Relaxed structures: YCu2Ga2

One point defect at a time was put into YCu2Ga2: Cu vacancy; Y-on-Ga antisite; Y vacancy. The perfect cell has 25 atoms. Its lattice was held, and the atoms relaxed.

A neutral Cu vacancy in YCu2Ga2 (I4/mmm), 25-atom cell, relaxed in r2SCAN:
{"group": "I-4", "cell": {"a": 9.245, "c": 9.882}, "sites": [["Cu", "2c", 0, 0.5, 0.25], ["Cu", "8g", 0.0976, 0.2104, 0.2505], ["Cu", "8g", 0.1194, 0.1878, 0.7559], ["Ga", "4e", 0, 0, 0.3714], ["Ga", "8g", 0.0857, 0.6834, 0.8461], ["Ga", "8g", 0.0924, 0.6903, 0.1045], ["Y", "2a", 0, 0, 0], ["Y", "8g", 0.103, 0.7067, 0.5038]]}

A neutral Cu vacancy in YCu2Ga2 (I4/mmm), 25-atom cell, relaxed in PBEsol:
{"group": "I-4", "cell": {"a": 9.176, "c": 9.825}, "sites": [["Cu", "2c", 0, 0.5, 0.25], ["Cu", "8g", 0.0995, 0.2105, 0.2493], ["Cu", "8g", 0.1214, 0.1859, 0.7568], ["Ga", "4e", 0, 0, 0.3714], ["Ga", "8g", 0.0816, 0.6753, 0.8419], ["Ga", "8g", 0.0913, 0.6892, 0.1015], ["Y", "2a", 0, 0, 0], ["Y", "8g", 0.1037, 0.7086, 0.5031]]}

A neutral Y-on-Ga antisite in YCu2Ga2 (I4/mmm), 25-atom cell, relaxed in r2SCAN:
{"group": "I4", "cell": {"a": 9.245, "c": 9.882}, "sites": [["Cu", "4b", 0, 0.5, 0.3583], ["Cu", "8c", 0.0998, 0.1856, 0.3489], ["Cu", "8c", 0.1236, 0.2497, 0.8421], ["Ga", "2a", 0, 0, 0.1975], ["Ga", "8c", 0.0836, 0.7065, 0.4927], ["Ga", "8c", 0.1012, 0.7043, 0.7382], ["Y", "2a", 0, 0, 0.5877], ["Y", "2a", 0, 0, 0.9113], ["Y", "8c", 0.0958, 0.6979, 0.0998]]}

A neutral Y-on-Ga antisite in YCu2Ga2 (I4/mmm), 25-atom cell, relaxed in PBEsol:
{"group": "I4", "cell": {"a": 9.176, "c": 9.825}, "sites": [["Cu", "4b", 0, 0.5, 0.3585], ["Cu", "8c", 0.0997, 0.1845, 0.3485], ["Cu", "8c", 0.123, 0.25, 0.8424], ["Ga", "2a", 0, 0, 0.1961], ["Ga", "8c", 0.0824, 0.7073, 0.4933], ["Ga", "8c", 0.1022, 0.7035, 0.738], ["Y", "2a", 0, 0, 0.5895], ["Y", "2a", 0, 0, 0.9115], ["Y", "8c", 0.0961, 0.6984, 0.0993]]}

A neutral Y vacancy in YCu2Ga2 (I4/mmm), 25-atom cell, relaxed in r2SCAN:
{"group": "I4/m", "cell": {"a": 9.245, "c": 9.882}, "sites": [["Cu", "4d", 0, 0.5, 0.25], ["Cu", "16i", 0.1056, 0.2034, 0.2559], ["Ga", "4e", 0, 0, 0.3733], ["Ga", "16i", 0.0933, 0.7061, 0.1247], ["Y", "8h", 0.0985, 0.6998, 0.5]]}

A neutral Y vacancy in YCu2Ga2 (I4/mmm), 25-atom cell, relaxed in PBEsol:
{"group": "I4/m", "cell": {"a": 9.176, "c": 9.825}, "sites": [["Cu", "4d", 0, 0.5, 0.25], ["Cu", "16i", 0.1081, 0.2052, 0.2588], ["Ga", "4e", 0, 0, 0.3729], ["Ga", "16i", 0.0902, 0.709, 0.124], ["Y", "8h", 0.0967, 0.6997, 0.5]]}
